Cubic TaRu7 from first principles

TaRu7 was built from TaIr7 (Fm-3m) by replacing Ir by Ru.

r2SCAN: meta-GGA DFT (VASP), gave the structure
HSE06: hybrid DFT (VASP), at the r2SCAN geometry
PET-MAD-S 1.6: machine-learned potential, relaxed for itself

Computing times, on virtual CPUs of a shared Intel Xeon server
Method | k-points | One run
r2SCAN (VASP) | 8×8×8 | not given
r2SCAN (GPAW) | 8×8×8 | 3 min on 8 CPUs
MS2 (VASP) | 8×8×8 | not given
MS-B86bl (VASP) | 8×8×8 | not given
HSE06 (VASP) | 6×6×6 | not given
PET-MAD-S 1.6 | n/a | under 1 s on 1 CPU
PBEsol+DMFT (w2dynamics) | 12×12×12 | not given
One run is the wall time to compute the 8-atom cell from scratch, at fixed geometry with those k-points, plus any analysis of its bands, orbitals and charges, which differs between methods. HSE06 (VASP) takes its exact exchange from every second k-point along each axis. DMFT's k-points and times are for primitive cells, which can have fewer atoms, and one run covers its bands and all the iterations of its loop.

HSE06 tends to make a metal's bands too wide and its moments too large, so a GGA is often nearer to measurement. The density of states is a broadened average over interpolated bands, and can be 20% or more from the value at the Fermi level itself.

The crystal is cubic (Fm-3m). Its primitive cell in JSON:
{"lattice_angstrom": [[0.0, 3.8338, 3.8338], [3.8338, 0.0, 3.8338], [3.8338, 3.8338, 0.0]], "species": ["Ta", "Ru", "Ru", "Ru", "Ru", "Ru", "Ru", "Ru"], "fractional": [[0.0, 0.0, 0.0], [0.5, 0.5, 0.5], [0.5, 0.0, 0.0], [0.5, 0.0, 0.5], [0.0, 0.5, 0.5], [0.0, 0.5, 0.0], [0.5, 0.5, 0.0], [0.0, 0.0, 0.5]]}

At 0 K, PET-MAD-S 1.6 finds no imaginary vibration in a supercell of 64 atoms.

Property | Method and value
Formation energy (eV/atom) | r2SCAN gives −0.035, PET-MAD-S 1.6 gives −0.016
Volume per atom (Å³) | r2SCAN gives 14.09, PET-MAD-S 1.6 gives 14.03
Bulk modulus (GPa) | PET-MAD-S 1.6 gives 250
Density of states at E_F (states/eV per atom) | r2SCAN gives 0.94, HSE06 gives 0.63

It has no band gap in r2SCAN, and the states at the Fermi level are mainly Ru d. It has none in HSE06 either. Dynamical mean-field theory (PBEsol+DMFT in w2dynamics; U = 4.7 eV and J = 0.62 eV on Ru d) describes the paramagnet at 600 K. Such results depend on U and J. The paramagnet is a Fermi liquid. It has a mass enhancement of 1.2 and no large unscreened d moment.